Relaxed structures from a DFT study of B on O's site in BeO (P63mc)

They can include metastable forms and reference structures, such as a clean host or a free molecule. Learned potentials proposed many of the starting structures, and made any amorphous part.

A periodic cell (BBe52O51, charge +4, net moment 1 μB), relaxed in DD-RSH-CAM:
104
Lattice="6.7271 6.991 0 -2.6908 9.3213 0 4.0363 2.3303 8.741" pbc="T T T"
O 1.355 3.86 1.626
O 4.05 3.873 1.617
O 0.02 6.209 1.611
O 2.705 6.197 1.603
O 5.396 6.215 1.62
O 1.359 8.538 1.614
O 4.063 8.529 1.633
O -1.338 8.552 1.636
O 0.011 10.861 1.628
O 2.717 10.861 1.624
O 5.409 10.863 1.629
O 4.052 13.205 1.613
Be 1.365 5.441 2.146
Be 4.039 5.408 2.146
Be 2.668 7.737 2.119
Be 5.288 7.683 2.139
Be 4.049 10.095 2.111
Be 6.748 10.218 2.138
Be 2.709 12.422 2.145
Be 5.392 12.463 2.119
Be 2.723 3.099 2.153
Be 0.026 7.749 2.151
Be -1.192 10.016 2.164
Be 1.385 10.087 2.151
Be 4.047 14.742 2.153
O 2.717 3.103 3.812
O 1.354 5.41 3.801
O 4.064 5.446 3.805
O 2.685 7.743 3.778
O 0 7.775 3.806
O 5.514 7.829 3.791
O 7.98 7.823 3.802
O 6.739 9.951 3.792
O 1.345 10.092 3.809
O 4.075 10.073 3.827
O 2.714 12.414 3.808
O 5.41 12.437 3.78
O 4.049 14.742 3.81
Be 3.935 8.518 4.202
B 6.787 8.509 4.204
Be 5.358 10.969 4.201
Be 4.07 3.88 4.328
Be 2.702 6.192 4.329
Be 1.331 8.543 4.34
Be 2.674 10.886 4.34
Be 4.043 13.193 4.331
Be 6.757 13.209 4.336
Be 1.439 3.902 4.351
Be 5.414 6.128 4.352
Be 0.06 10.911 4.358
Be 5.379 15.456 4.364
Be 5.351 9.338 5.517
O 6.668 8.575 5.771
O 4.052 3.873 5.998
O 2.713 6.224 5.982
O 5.397 6.168 5.981
O 1.366 8.539 5.989
O 9.415 8.533 5.981
O 4.124 8.567 5.952
O 5.409 10.785 5.953
O 2.68 10.878 5.995
O 8.118 10.887 5.981
O 4.065 13.181 5.986
O 6.744 13.19 5.988
O 5.391 15.528 5.985
Be 2.719 3.09 6.51
Be 4.031 5.417 6.501
Be 2.63 7.726 6.55
Be 1.344 10.084 6.538
Be 2.712 12.434 6.506
Be 8.102 12.453 6.532
Be 4.065 14.722 6.543
Be 6.75 14.743 6.535
Be 5.344 7.571 6.617
Be 8.193 7.687 6.555
Be 6.874 10.235 6.62
Be 5.404 12.507 6.553
Be 3.893 10.182 6.659
O 8.081 7.762 8.146
O 4.053 5.426 8.169
O 6.744 5.419 8.177
O 5.402 7.743 8.163
O 2.715 7.761 8.162
O 4.033 10.101 8.198
O 6.758 10.091 8.167
O 9.437 10.091 8.171
O 2.703 12.422 8.175
O 5.398 12.412 8.163
O 8.097 12.421 8.177
O 6.743 14.748 8.169
O 8.081 17.086 8.176
Be 4.054 3.876 8.436
Be 5.412 6.177 8.721
Be 4.043 8.534 8.724
Be 6.752 8.524 8.711
Be 9.436 8.53 8.702
Be 2.673 10.875 8.734
Be 5.393 10.88 8.726
Be 8.108 10.884 8.715
Be 4.056 13.198 8.707
Be 6.748 13.203 8.711
Be 9.432 13.2 8.695
Be 5.401 15.513 8.713
Be 8.077 15.53 8.709

A periodic cell (BBe52O51, charge +3), relaxed in DD-RSH-CAM:
104
Lattice="6.7271 6.991 0 -2.6908 9.3213 0 4.0363 2.3303 8.741" pbc="T T T"
Be 0.005 6.199 0.024
Be 2.697 6.209 0.033
Be 1.335 8.539 0.011
Be 2.67 10.892 0.02
Be 1.358 13.215 0.026
Be 4.035 13.212 0.018
Be 1.402 3.872 0.105
Be 5.419 6.175 0.104
Be 3.936 8.602 0.077
Be 5.28 10.93 0.077
B 6.3 8.791 0.739
O -1.355 8.569 1.644
O 1.342 3.886 1.735
O 4.016 3.889 1.723
O -0.008 6.219 1.67
O 2.687 6.217 1.695
O 5.362 6.215 1.734
O 1.326 8.546 1.661
O 3.981 8.562 1.702
O -0.028 10.881 1.667
O 2.678 10.885 1.669
O 5.339 10.914 1.7
O 4.032 13.228 1.668
Be 2.677 3.098 2.202
Be 4.012 5.44 2.198
Be 1.332 5.469 2.208
Be 0.004 7.755 2.2
Be 2.641 7.777 2.219
Be 1.364 10.089 2.188
Be 4.001 10.121 2.245
Be 2.709 12.427 2.183
Be 5.368 12.472 2.221
Be 4.045 14.762 2.214
Be 5.243 7.735 2.274
Be -1.183 9.993 2.258
Be 6.684 10.237 2.274
O 1.326 5.455 3.845
O 5.385 7.779 3.846
O 8.066 7.766 3.825
O 1.344 10.089 3.833
O 6.713 10.1 3.847
O 2.711 12.42 3.85
O 4.059 14.763 3.848
O -0.004 7.777 3.855
O 2.682 7.775 3.856
O 4.035 10.093 3.865
O 5.389 12.433 3.857
O 2.696 3.103 3.976
O 4.04 5.433 3.975
Be 4.092 3.853 4.206
Be 1.266 3.941 4.358
Be 2.608 6.265 4.357
Be 5.471 6.251 4.358
Be 1.34 8.542 4.397
Be 4.025 8.553 4.41
Be 6.723 8.553 4.396
Be 0.01 10.785 4.359
Be 2.697 10.842 4.368
Be 5.359 10.885 4.409
Be 4.075 13.212 4.37
Be 6.711 13.225 4.4
Be 5.392 15.52 4.409
Be 2.64 3.079 5.916
Be 4.04 5.494 5.918
O 2.68 6.219 6.013
O 5.408 6.21 6.012
O 1.352 8.546 6.049
O 4.051 8.518 6.046
O 6.735 8.54 6.045
O 9.424 8.529 6.01
O 2.713 10.83 6.003
O 5.392 10.867 6.047
O 8.058 10.885 6.008
O 4.088 13.21 6.007
O 6.747 13.21 6.049
O 4.034 3.884 6.124
O 5.388 15.546 6.053
Be 2.915 12.3 6.478
Be 2.697 7.773 6.578
Be 5.389 7.757 6.592
Be 8.073 7.77 6.593
Be 1.357 10.082 6.572
Be 4.066 10.056 6.572
Be 6.724 10.084 6.579
Be 5.43 12.423 6.573
Be 8.072 12.436 6.576
Be 4.064 14.758 6.577
Be 6.735 14.765 6.584
Be 4.135 3.825 7.688
O 2.763 12.391 8.088
O 6.725 5.437 8.241
O 2.697 7.74 8.229
O 5.38 7.715 8.249
O 4.047 10.073 8.217
O 6.753 10.092 8.233
O 5.392 12.427 8.225
O 8.073 12.426 8.238
O 6.725 14.769 8.241
O 8.075 17.107 8.227
O 8.104 7.803 8.255
O 4.025 5.177 8.591
O 9.636 10.236 8.591
Be 2.709 10.854 8.726
Be 4.057 13.203 8.729

A periodic cell (BBe52O51, charge +2, net moment 1 μB), relaxed in DD-RSH-CAM:
104
Lattice="6.7271 6.991 0 -2.6908 9.3213 0 4.0363 2.3303 8.741" pbc="T T T"
Be 0.001 6.195 0.022
Be 2.696 6.206 0.005
Be 1.34 8.529 0
Be 2.68 10.867 0.012
Be 1.354 13.186 0.011
Be 4.029 13.198 0.007
Be 1.445 3.911 0.109
Be 5.28 10.91 0.111
B 6.723 9.017 1.123
O -1.342 8.547 1.644
O 4.072 8.559 1.638
O -0.039 10.885 1.645
O 4.033 3.885 1.682
O 1.39 3.975 1.728
O 0.004 6.233 1.672
O 2.712 6.239 1.671
O 5.368 6.216 1.659
O 1.35 8.551 1.653
O 2.685 10.877 1.664
O 5.336 10.972 1.724
O 4.024 13.233 1.66
Be 2.693 3.117 2.22
Be 4.029 5.429 2.183
Be 1.366 5.513 2.22
Be 5.278 7.7 2.217
Be 0.012 7.769 2.194
Be 2.687 7.79 2.185
Be -1.243 10.015 2.223
Be 1.356 10.094 2.184
Be 4.027 10.12 2.224
Be 2.698 12.429 2.186
Be 5.358 12.506 2.224
Be 4.037 14.769 2.181
Be 6.718 10.393 2.366
O 0 7.779 3.845
O 2.698 7.781 3.832
O 5.39 7.776 3.811
O 8.059 7.772 3.813
O 1.338 10.095 3.826
O 4.044 14.766 3.829
O 2.692 3.105 3.87
O 4.041 5.423 3.931
O 1.343 5.466 3.857
O 4.038 10.096 3.852
O 6.723 10.151 3.904
O 2.693 12.424 3.854
O 5.38 12.452 3.861
Be 4.043 3.83 4.293
Be 5.442 6.238 4.342
Be 2.647 6.256 4.35
Be 1.344 3.918 4.404
Be 1.341 8.548 4.379
Be 4.034 8.555 4.385
Be 6.728 8.565 4.369
Be 2.688 10.849 4.364
Be -0.002 10.852 4.365
Be 5.356 10.902 4.419
Be 4.051 13.218 4.371
Be 6.72 13.225 4.398
Be 5.386 15.528 4.383
Be 4.041 5.449 6.034
O 2.694 6.208 6.019
O 5.391 6.207 6.008
O 1.353 8.527 6.032
O 4.044 8.52 6.03
O 6.718 8.533 6.023
O 9.4 8.504 5.994
O 2.694 10.835 5.997
O 5.366 10.873 6.046
O 8.051 10.878 6.023
O 4.059 13.205 6.01
O 6.739 13.201 6.043
O 5.375 15.521 6.029
O 4.037 3.873 6.17
Be 9.293 10.011 6.491
Be 1.343 10.069 6.548
Be 2.817 12.341 6.486
Be 8.054 7.737 6.561
Be 2.698 7.762 6.571
Be 5.38 7.76 6.571
Be 4.041 10.067 6.567
Be 6.699 10.086 6.563
Be 5.403 12.423 6.569
Be 8.069 12.425 6.573
Be 4.046 14.745 6.564
Be 6.73 14.751 6.567
Be 4.039 3.7 7.946
O 9.356 10.012 8.108
O 2.757 12.344 8.104
O 6.71 5.418 8.227
O 2.703 7.721 8.228
O 5.371 7.715 8.232
O 8.06 7.735 8.219
O 4.039 10.059 8.213
O 6.719 10.081 8.214
O 5.389 12.419 8.216
O 8.09 12.418 8.227
O 6.727 14.746 8.223
O 8.072 17.068 8.202
O 4.038 5.122 8.703
Be 9.409 8.503 8.726
Be 2.699 10.832 8.726
Be 8.06 10.856 8.719
Be 4.046 13.18 8.723

A periodic cell (BBe52O51, charge +1), relaxed in DD-RSH-CAM:
104
Lattice="6.7271 6.991 0 -2.6908 9.3213 0 4.0363 2.3303 8.741" pbc="T T T"
O 0 2.832 0.001
Be 0.005 6.189 0.018
Be 2.689 6.201 -0.001
Be 2.689 10.862 0.008
Be 1.339 13.177 0.005
Be 4.033 13.187 0.003
Be 1.399 3.885 0.123
Be 5.329 10.881 0.126
B 6.729 9.021 1.26
O 5.365 6.201 1.644
O -1.335 8.528 1.638
O 1.355 8.555 1.646
O 4.089 8.564 1.627
O -0.055 10.883 1.63
O 4.032 3.879 1.663
O 1.412 4.018 1.733
O 0.007 6.243 1.669
O 2.714 6.256 1.657
O 2.678 10.875 1.657
O 5.312 11.014 1.734
O 4.019 13.238 1.651
Be 2.677 3.13 2.212
Be 4.026 5.428 2.18
Be 1.372 5.52 2.218
Be 5.324 7.707 2.183
Be 0.014 7.773 2.19
Be 2.703 7.796 2.175
Be -1.298 10.026 2.183
Be 1.344 10.1 2.174
Be 4.042 10.134 2.216
Be 2.692 12.431 2.179
Be 5.356 12.514 2.223
Be 4.031 14.766 2.17
Be 6.716 10.358 2.37
O 2.683 3.105 3.849
O 0.002 7.785 3.842
O 2.702 7.787 3.826
O 5.39 7.775 3.802
O 8.053 7.772 3.801
O 1.337 10.099 3.816
O 4.04 10.101 3.848
O 2.697 12.425 3.83
O 4.036 14.77 3.822
O 4.039 5.438 3.866
O 1.352 5.483 3.863
O 6.722 10.184 3.941
O 5.378 12.47 3.867
Be 4.04 3.841 4.323
Be 5.417 6.232 4.331
Be 2.674 6.251 4.345
Be 6.725 8.582 4.346
Be 1.35 3.927 4.406
Be 1.345 8.552 4.371
Be 4.041 8.558 4.371
Be -0.009 10.861 4.35
Be 2.687 10.859 4.356
Be 5.361 10.915 4.418
Be 4.039 13.222 4.371
Be 6.724 13.23 4.396
Be 5.378 15.537 4.371
O 4.038 3.857 6.006
O 2.71 6.202 6.024
O 5.376 6.199 6.01
O 1.354 8.522 6.025
O 4.045 8.524 6.021
O 6.719 8.533 6.015
O 9.403 8.506 5.984
O 2.688 10.839 5.989
O 5.366 10.879 6.048
O 8.071 10.882 6.029
O 4.044 13.207 6.01
O 6.74 13.2 6.043
O 5.372 15.521 6.021
Be 4.042 5.409 6.139
Be 2.643 3.054 6.49
Be 8.057 7.744 6.548
Be 1.341 10.073 6.535
Be 2.74 12.376 6.484
Be 2.705 7.758 6.571
Be 5.38 7.758 6.567
Be 4.037 10.076 6.555
Be 6.715 10.09 6.553
Be 5.389 12.426 6.565
Be 8.08 12.421 6.576
Be 4.035 14.743 6.562
Be 6.728 14.749 6.562
O 9.357 9.99 8.098
O 2.76 12.32 8.091
O 6.702 5.411 8.22
O 2.708 7.718 8.224
O 5.367 7.713 8.224
O 8.051 7.726 8.207
O 4.048 10.052 8.204
O 6.723 10.081 8.206
O 5.39 12.419 8.211
O 8.096 12.416 8.227
O 6.726 14.742 8.215
O 8.073 17.059 8.194
Be 4.042 3.552 8.461
Be 9.393 8.483 8.718
Be 2.714 10.812 8.719
Be 5.383 10.859 8.733
Be 8.076 10.851 8.709
Be 4.034 13.174 8.714

A periodic cell (BBe52O51, net moment 3 μB), relaxed in DD-RSH-CAM:
104
Lattice="6.7271 6.991 0 -2.6908 9.3213 0 4.0363 2.3303 8.741" pbc="T T T"
Be -1.346 8.55 0
Be -0.002 10.869 0.001
Be 2.696 10.876 0.006
Be 5.385 10.882 0.001
Be 1.338 13.203 0.004
Be 4.032 13.214 0.006
B 6.726 8.547 1.643
O 1.36 3.939 1.659
O 4.022 3.867 1.656
O 0.004 6.216 1.655
O 2.687 6.223 1.653
O 5.333 6.175 1.658
O -1.311 8.505 1.659
O 1.338 8.542 1.655
O 3.98 8.536 1.658
O 0.056 10.856 1.659
O 2.71 10.876 1.656
O 5.368 10.939 1.659
O 4.024 13.227 1.656
Be 2.678 3.093 2.189
Be 4.009 5.404 2.186
Be 1.357 5.467 2.188
Be 0.013 7.745 2.193
Be 2.658 7.77 2.19
Be 1.386 10.095 2.189
Be 4.053 10.099 2.191
Be 2.689 12.43 2.184
Be 5.362 12.47 2.189
Be 4.027 14.777 2.19
Be 5.206 7.671 2.262
Be -1.176 9.998 2.265
Be 6.725 10.3 2.263
O 2.685 3.103 3.844
O 1.345 5.448 3.84
O 4.024 5.429 3.84
O 0.004 7.763 3.849
O 2.681 7.77 3.843
O 1.358 10.095 3.841
O 4.042 10.099 3.843
O 2.689 12.43 3.837
O 5.378 12.443 3.842
O 4.032 14.766 3.842
O 5.336 7.746 3.878
O 8.112 7.742 3.881
O 6.724 10.15 3.879
Be 6.725 8.547 4.33
Be 1.35 3.9 4.388
Be 4.032 3.88 4.367
Be 2.684 6.22 4.373
Be 5.374 6.202 4.387
Be 1.343 8.545 4.382
Be 4.018 8.551 4.395
Be 0.016 10.872 4.387
Be 2.696 10.874 4.367
Be 5.37 10.893 4.395
Be 4.035 13.213 4.368
Be 6.727 13.208 4.382
Be 5.384 15.52 4.396
O 4.034 3.885 6.018
O 2.682 6.226 6.015
O 5.387 6.215 6.021
O 1.339 8.548 6.031
O 6.725 8.547 6.009
O 9.42 8.539 6.021
O 4.029 8.551 6.034
O 2.69 10.868 6.011
O 5.373 10.882 6.034
O 8.068 10.884 6.021
O 4.042 13.21 6.012
O 6.727 13.207 6.031
O 5.378 15.528 6.037
Be 2.671 3.098 6.523
Be 4.033 5.462 6.52
Be 2.709 12.418 6.517
Be 2.685 7.775 6.564
Be 5.383 7.774 6.552
Be 8.065 7.768 6.553
Be 1.344 10.101 6.562
Be 4.032 10.101 6.565
Be 6.722 10.097 6.552
Be 5.382 12.432 6.564
Be 8.072 12.433 6.562
Be 4.033 14.756 6.564
Be 6.725 14.759 6.568
O 4.032 5.468 8.145
O 9.39 10.086 8.147
O 2.714 12.416 8.144
O 6.719 5.433 8.216
O 2.685 7.777 8.21
O 5.38 7.772 8.204
O 8.064 7.764 8.206
O 4.035 10.1 8.21
O 6.723 10.099 8.203
O 5.387 12.43 8.211
O 8.078 12.429 8.214
O 6.726 14.76 8.216
O 8.068 17.097 8.215
Be 4.034 3.886 8.504
Be 5.373 6.218 8.739
Be 4.035 8.548 8.739
Be 6.722 8.547 8.736
Be 9.407 8.549 8.739
Be 5.381 10.875 8.739
Be 8.07 10.872 8.74

A periodic cell (BBe52O51, charge -1, net moment 2 μB), relaxed in DD-RSH-CAM:
104
Lattice="6.7271 6.991 0 -2.6908 9.3213 0 4.0363 2.3303 8.741" pbc="T T T"
Be 0 6.215 0.007
Be 1.348 8.547 0.007
Be 2.698 10.873 0.01
Be 1.339 13.202 0.01
Be 4.033 13.216 0.009
O 1.364 3.935 1.659
O 4.024 3.867 1.664
O 0.001 6.217 1.668
O 2.685 6.222 1.665
O 5.334 6.176 1.659
O -1.313 8.5 1.655
O 1.336 8.541 1.668
O 3.978 8.541 1.66
B 6.726 8.548 1.675
O 0.06 10.859 1.654
O 2.709 10.876 1.663
O 5.365 10.942 1.657
O 4.022 13.229 1.662
Be 2.674 3.091 2.193
Be 4.012 5.409 2.194
Be 1.357 5.46 2.194
Be 0.008 7.747 2.2
Be 5.215 7.68 2.248
Be 2.663 7.77 2.195
Be -1.183 10.003 2.241
Be 1.381 10.096 2.194
Be 4.058 10.096 2.192
Be 6.724 10.29 2.249
Be 2.688 12.431 2.191
Be 5.36 12.467 2.196
Be 4.024 14.786 2.191
Be 6.723 8.548 3.615
O 2.68 3.098 3.845
O 4.022 5.424 3.849
O 1.347 5.453 3.848
O 1.365 10.095 3.844
O 4.048 10.098 3.845
O 2.693 12.428 3.84
O 5.372 12.45 3.848
O 4.033 14.771 3.842
O 5.296 7.725 3.867
O 8.151 7.718 3.863
O 0.003 7.757 3.855
O 2.673 7.774 3.85
O 6.719 10.196 3.868
Be 1.339 3.892 4.397
Be 4.027 3.877 4.37
Be 2.684 6.222 4.377
Be 5.378 6.216 4.397
Be 1.34 8.545 4.387
Be 4.029 8.546 4.406
Be 0.004 10.867 4.397
Be 2.7 10.869 4.373
Be 5.378 10.887 4.407
Be 4.035 13.221 4.374
Be 6.726 13.207 4.388
Be 5.381 15.534 4.408
O 4.034 3.884 6.006
O 2.683 6.227 6.015
O 5.386 6.212 6.024
O 1.339 8.548 6.037
O 4.026 8.55 6.043
O 9.422 8.541 6.024
O 2.691 10.867 6.011
O 5.37 10.886 6.044
O 8.069 10.888 6.023
O 4.042 13.212 6.012
O 6.73 13.206 6.038
O 5.378 15.524 6.046
O 6.729 8.548 6.175
Be 2.672 3.1 6.538
Be 4.037 5.455 6.536
Be 2.701 12.423 6.528
Be 2.691 7.774 6.568
Be 5.418 7.79 6.561
Be 8.037 7.786 6.564
Be 1.339 10.105 6.562
Be 4.038 10.097 6.567
Be 6.725 10.061 6.561
Be 5.381 12.431 6.567
Be 8.077 12.425 6.565
Be 4.03 14.762 6.567
Be 6.721 14.762 6.571
O 4.028 5.478 8.136
O 9.377 10.077 8.138
O 2.729 12.406 8.129
O 6.719 5.433 8.22
O 2.682 7.78 8.215
O 5.365 7.766 8.237
O 8.079 7.75 8.241
O 4.04 10.097 8.213
O 6.718 10.117 8.235
O 5.39 12.433 8.214
O 8.078 12.433 8.216
O 6.729 14.757 8.222
O 8.074 17.095 8.214
Be 4.036 3.882 8.647
Be 5.359 6.211 8.739
Be 6.723 8.547 8.725
Be 9.41 8.558 8.74
Be 2.692 10.891 8.737
Be 8.078 10.868 8.74
Be 4.023 13.197 8.737
Be 9.43 13.205 8.739

A periodic cell (BBe52O51, charge -2, net moment 1 μB), relaxed in DD-RSH-CAM:
104
Lattice="6.7271 6.991 0 -2.6908 9.3213 0 4.0363 2.3303 8.741" pbc="T T T"
Be 1.319 3.869 0.011
Be 0.004 6.212 0.006
Be 5.378 6.237 0.012
Be 1.352 8.542 0.005
Be 4.048 8.539 0.007
Be -1.34 8.566 0.006
Be -0.016 10.861 0.008
Be 2.7 10.872 0.01
Be 5.395 10.871 0.002
Be 1.337 13.204 0.016
Be 4.035 13.222 0.011
O -1.279 8.452 1.645
O 3.923 8.55 1.65
O 0.11 10.852 1.646
O 5.323 10.993 1.642
O 1.349 3.925 1.652
O 4.022 3.87 1.663
O 0.008 6.207 1.662
O 2.681 6.215 1.66
O 5.331 6.192 1.653
O 1.335 8.535 1.663
B 6.768 8.53 1.71
O 2.713 10.883 1.656
O 4.014 13.243 1.657
Be 2.651 3.069 2.182
Be 1.352 5.435 2.188
Be 4.02 5.422 2.184
Be 0.017 7.736 2.198
Be 2.654 7.762 2.192
Be 5.238 7.787 2.212
Be -1.215 10.008 2.188
Be 1.389 10.094 2.192
Be 4.063 10.096 2.181
Be 6.631 10.218 2.205
Be 2.686 12.436 2.184
Be 5.356 12.482 2.192
Be 4.031 14.82 2.182
Be 6.752 8.533 3.545
O 2.684 3.091 3.84
O 1.352 5.446 3.847
O 4.024 5.42 3.842
O 1.382 10.09 3.846
O 4.051 10.099 3.843
O 2.695 12.429 3.836
O 5.373 12.456 3.848
O 4.037 14.775 3.841
O 0.016 7.746 3.859
O 5.294 7.724 3.865
O 8.187 7.698 3.889
O 2.676 7.766 3.852
O 6.721 10.201 3.866
Be 1.333 3.878 4.382
Be 4.025 3.875 4.363
Be 2.688 6.215 4.37
Be 5.381 6.228 4.381
Be 1.348 8.541 4.383
Be 4.045 8.541 4.395
Be 0.007 10.855 4.393
Be 2.708 10.866 4.367
Be 5.391 10.878 4.395
Be 4.039 13.226 4.366
Be 6.733 13.201 4.381
Be 5.393 15.539 4.402
O 4.039 3.882 6
O 2.685 6.224 6.012
O 5.392 6.211 6.02
O 1.343 8.545 6.036
O 9.434 8.538 6.03
O 4.03 8.55 6.039
O 2.698 10.863 6.005
O 5.374 10.883 6.039
O 8.075 10.884 6.022
O 4.049 13.213 6.006
O 6.733 13.203 6.035
O 5.385 15.518 6.052
O 6.732 8.544 6.197
Be 2.68 3.098 6.541
Be 4.043 5.451 6.534
Be 2.708 12.421 6.526
Be 2.696 7.773 6.566
Be 5.42 7.785 6.561
Be 8.044 7.785 6.563
Be 1.346 10.106 6.565
Be 4.043 10.096 6.566
Be 6.731 10.059 6.56
Be 5.385 12.425 6.565
Be 8.079 12.42 6.562
Be 4.034 14.761 6.566
Be 6.725 14.759 6.572
O 4.031 5.484 8.127
O 9.377 10.076 8.137
O 2.748 12.396 8.109
O 6.723 5.431 8.215
O 8.083 7.749 8.241
O 2.683 7.784 8.208
O 5.366 7.76 8.236
O 4.047 10.091 8.207
O 6.723 10.114 8.233
O 5.398 12.428 8.208
O 8.079 12.433 8.209
O 6.731 14.757 8.221
O 8.077 17.096 8.212
Be 4.039 3.884 8.701
Be 6.724 8.542 8.723

A periodic cell (BBe52O51, charge -3), relaxed in DD-RSH-CAM:
104
Lattice="6.7271 6.991 0 -2.6908 9.3213 0 4.0363 2.3303 8.741" pbc="T T T"
Be 0.002 1.507 0.046
Be 1.328 3.856 0.026
Be 0.004 6.197 0.018
Be 5.362 6.224 0.029
Be 1.353 8.534 0.014
Be 4.045 8.528 0.018
Be -1.321 8.562 0.021
Be -0.003 10.858 0.01
Be 2.708 10.869 0.022
Be 5.407 10.855 0.028
Be 1.345 13.194 0.025
Be 4.042 13.199 0.066
O 5.227 6.17 1.635
O -1.194 8.492 1.627
O 0.16 10.867 1.647
O 4.032 13.076 1.613
O 1.385 3.924 1.656
O 4.025 3.853 1.667
O 0.013 6.194 1.665
O 2.662 6.206 1.671
O 1.347 8.523 1.669
O 3.899 8.552 1.657
O 2.72 10.848 1.662
O 5.386 10.91 1.651
B 6.739 8.359 1.788
Be 2.676 3.073 2.189
Be 1.342 5.422 2.191
Be 4.011 5.39 2.199
Be 0.014 7.723 2.207
Be 2.648 7.75 2.203
Be 5.189 7.785 2.212
Be -1.134 10.109 2.212
Be 1.418 10.08 2.203
Be 4.085 10.088 2.184
Be 6.733 10.074 2.177
Be 2.731 12.436 2.167
Be 5.343 12.443 2.168
Be 4.038 15.717 2.167
Be 6.733 8.511 3.549
O 2.702 12.446 3.84
O 5.377 12.463 3.846
O 2.699 3.095 3.856
O 1.352 5.439 3.855
O 4.013 5.412 3.861
O 0.017 7.742 3.87
O 5.235 7.726 3.923
O 8.232 7.719 3.924
O 2.661 7.762 3.869
O 1.401 10.094 3.864
O 4.052 10.103 3.855
O 6.728 10.19 3.886
O 4.039 14.879 3.853
Be 4.045 13.289 4.301
Be 1.331 3.868 4.388
Be 4.036 3.878 4.373
Be 2.686 6.208 4.383
Be 5.371 6.237 4.406
Be 1.341 8.54 4.392
Be 4.022 8.547 4.42
Be 0.033 10.866 4.417
Be 2.725 10.886 4.37
Be 5.401 10.882 4.382
Be 6.73 13.196 4.38
Be 5.396 15.557 4.414
O 4.043 3.878 6.016
O 2.688 6.216 6.03
O 1.346 8.547 6.047
O 9.447 8.542 6.05
O 2.703 10.868 6.016
O 5.376 10.883 6.04
O 8.078 10.881 6.033
O 4.053 13.225 5.996
O 6.735 13.199 6.039
O 5.379 6.205 6.053
O 4.016 8.555 6.061
O 5.392 15.521 6.067
O 6.73 8.539 6.2
Be 2.717 12.428 6.533
Be 2.684 3.097 6.559
Be 4.043 5.435 6.569
Be 2.693 7.767 6.587
Be 5.415 7.782 6.567
Be 8.045 7.782 6.57
Be 1.353 10.106 6.596
Be 4.046 10.098 6.575
Be 6.729 10.055 6.561
Be 5.382 12.426 6.559
Be 8.079 12.417 6.573
Be 4.036 14.76 6.567
Be 6.727 14.758 6.583
O 9.367 10.07 8.141
O 2.756 12.4 8.121
O 4.035 5.448 8.168
O 6.729 5.423 8.218
O 5.367 7.748 8.238
O 8.073 7.736 8.234
O 2.698 7.763 8.209
O 4.057 10.079 8.207
O 6.721 10.104 8.237
O 5.403 12.422 8.208
O 8.081 12.423 8.216
O 6.723 14.744 8.212
O 8.084 17.091 8.231
Be 6.721 8.53 8.737

A periodic cell (BBe52O51, charge -2, net moment 1 μB), relaxed in DD-RSH-CAM:
104
Lattice="6.7271 6.991 0 -2.6908 9.3213 0 4.0363 2.3303 8.741" pbc="T T T"
Be 1.323 3.879 0.023
Be 0.009 6.216 0.018
Be 5.381 6.223 0.019
Be 1.36 8.545 0.022
Be 4.063 8.537 0.023
Be -1.339 8.558 0.013
Be -0.02 10.86 0.021
Be 2.706 10.867 0.024
Be 5.41 10.874 0.019
Be 1.338 13.196 0.027
Be 4.041 13.217 0.021
O 4.018 3.841 1.674
O 1.392 3.978 1.664
O 5.32 6.116 1.661
O 0.018 6.212 1.675
O 2.7 6.229 1.671
O -1.281 8.435 1.654
O 1.35 8.537 1.678
O 4.004 8.53 1.665
B 6.74 8.589 1.715
O 0.054 10.836 1.659
O 2.716 10.869 1.67
O 5.344 10.996 1.657
O 4.019 13.224 1.667
Be 2.643 3.068 2.195
Be 4.009 5.389 2.198
Be 1.372 5.465 2.202
Be 5.326 7.637 2.223
Be 0.028 7.734 2.209
Be 2.696 7.773 2.197
Be -1.286 9.949 2.216
Be 1.375 10.094 2.198
Be 4.096 10.085 2.193
Be 6.719 10.261 2.201
Be 2.69 12.422 2.196
Be 5.365 12.478 2.205
Be 4.031 14.786 2.191
Be 6.733 8.573 3.558
O 2.698 12.424 3.849
O 2.682 3.094 3.856
O 4.024 5.417 3.856
O 1.359 5.465 3.86
O 5.302 7.718 3.876
O 8.163 7.708 3.879
O 0.02 7.758 3.868
O 2.686 7.776 3.856
O 1.374 10.093 3.851
O 4.059 10.102 3.854
O 6.728 10.233 3.901
O 5.376 12.463 3.862
O 4.039 14.77 3.853
Be 1.337 3.897 4.403
Be 4.027 3.872 4.374
Be 2.694 6.225 4.381
Be 5.385 6.224 4.397
Be 1.354 8.546 4.391
Be 4.053 8.543 4.398
Be -0.002 10.858 4.394
Be 2.709 10.863 4.375
Be 5.398 10.891 4.412
Be 4.041 13.224 4.379
Be 6.736 13.21 4.394
Be 5.388 15.542 4.411
O 4.041 3.882 6.011
O 2.688 6.231 6.02
O 5.4 6.215 6.029
O 1.345 8.546 6.045
O 9.43 8.536 6.034
O 4.038 8.552 6.048
O 2.698 10.866 6.018
O 8.083 10.894 6.041
O 4.047 13.214 6.021
O 6.735 13.208 6.047
O 5.375 10.89 6.06
O 5.387 15.524 6.057
O 6.737 8.552 6.211
Be 4.047 5.459 6.537
Be 2.705 12.423 6.54
Be 2.682 3.099 6.55
Be 2.703 7.778 6.575
Be 5.426 7.791 6.574
Be 8.043 7.787 6.577
Be 1.346 10.105 6.569
Be 4.046 10.097 6.576
Be 6.737 10.067 6.573
Be 5.386 12.431 6.581
Be 8.085 12.428 6.578
Be 4.037 14.762 6.579
Be 6.726 14.762 6.584
O 4.037 5.499 8.119
O 9.382 10.071 8.146
O 2.741 12.399 8.132
O 6.723 5.429 8.227
O 2.689 7.787 8.217
O 5.372 7.769 8.247
O 4.053 10.096 8.218
O 5.397 12.431 8.224
O 8.088 12.436 8.224
O 6.736 14.754 8.233
O 8.079 17.093 8.217
O 8.085 7.743 8.252
O 6.73 10.121 8.25
Be 4.04 3.889 8.701
Be 6.731 8.547 8.734
